Monoclinic MnPO3 from first principles

MnPO3 was built from MnPS3 (C2/m) by replacing S by O.

How was it computed?
Structure relaxed by rev-vdW-DF2 in the program VASP.

Computing times, on virtual CPUs of a shared server
Method | k-points | One run
rev-vdW-DF2 (VASP) | 6×6×5 | 3.8 min on 8 CPUs
One run is the wall time to compute the 10-atom cell from scratch, at fixed geometry with those k-points, plus any analysis of its bands, orbitals and charges, which differs between methods.

The formation energy's elemental references include antiferromagnetic fcc Mn and orthorhombic P. In rev-vdW-DF2, the conduction edge lies off the points of symmetry and was only roughly located, which at times puts the electron mass 10% or more off. In rev-vdW-DF2, the valence edge lies off the points of symmetry and was only roughly located, which at times puts the hole mass 10% or more off. The spins were started parallel, and another order may lie lower.

What does the calculation predict?
Property | rev-vdW-DF2
Band gap (eV) | 1.04
Formation energy (eV/atom) | −1.712
Spin moment per atom (μB) | 1.00
Volume per atom (Å³) | 11.91
Harmonic-mean electron mass (m_e) | 2.364
Harmonic-mean hole mass (m_e) | 2.66

In rev-vdW-DF2 the valence edge is mainly Mn d and O p; the conduction edge is mainly Mn d. Local-orbital PBE in the program CP2K disagrees on the band gap, giving 1.43 eV.

Where are the atoms?
{"space_group": "C2/m (No. 12)", "abc_angstrom": [5.161, 8.939, 5.425], "angles": [90, 107.86, 90], "sites": [["P", "4i", 0.0716, 0, 0.2014], ["O", "8j", 0.2389, 0.1488, 0.252], ["O", "4i", 0.2055, 0, 0.736], ["Mn", "4g", 0, 0.333, 0]]}

Mn has 6 O at 2.20 to 2.29 Å.